Relaxed structures: Cd2SSe

In Cd2SSe, one Se atom in 8 was replaced by Cl, As or Br. All runs used one cell of 32 atoms, in which the atoms and the lattice relaxed.

Cl substituting for Se in Cd2SSe (P-4m2), 1 in 8, relaxed in PBE (GPAW):
{"group": "I-42m", "cell": {"a": 12.135, "c": 12.187}, "sites": [["Cd", "8i", 0.1254, 0.1254, 0.3712], ["Cd", "8i", 0.1327, 0.1327, 0.8599], ["Cd", "16j", 0.1237, 0.3757, 0.6311], ["Cl", "2a", 0, 0, 0], ["S", "16j", 0.0015, 0.2496, 0.2504], ["Se", "2b", 0, 0, 0.5], ["Se", "4c", 0, 0.5, 0], ["Se", "8i", 0.2487, 0.2487, 0.0017]]}

As substituting for Se in Cd2SSe (P-4m2), 1 in 8, relaxed in PBE (GPAW):
{"group": "I-42m", "cell": {"a": 12.022, "c": 12.235}, "sites": [["As", "2a", 0, 0, 0], ["Cd", "8i", 0.1201, 0.1201, 0.8677], ["Cd", "8i", 0.1261, 0.1261, 0.3697], ["Cd", "16j", 0.124, 0.3736, 0.1304], ["S", "16j", 0.0003, 0.2508, 0.7478], ["Se", "2b", 0, 0, 0.5], ["Se", "4c", 0, 0.5, 0], ["Se", "8i", 0.2478, 0.2478, 0.9991]]}

Br substituting for Se in Cd2SSe (P-4m2), 1 in 8, relaxed in PBE (GPAW):
{"group": "I-42m", "cell": {"a": 12.163, "c": 12.211}, "sites": [["Br", "2a", 0, 0, 0], ["Cd", "8i", 0.1249, 0.1249, 0.3709], ["Cd", "8i", 0.1362, 0.1362, 0.8562], ["Cd", "16j", 0.1236, 0.3758, 0.1304], ["S", "16j", 0.0013, 0.2506, 0.2515], ["Se", "2b", 0, 0, 0.5], ["Se", "4c", 0, 0.5, 0], ["Se", "8i", 0.2497, 0.2497, 0.0015]]}
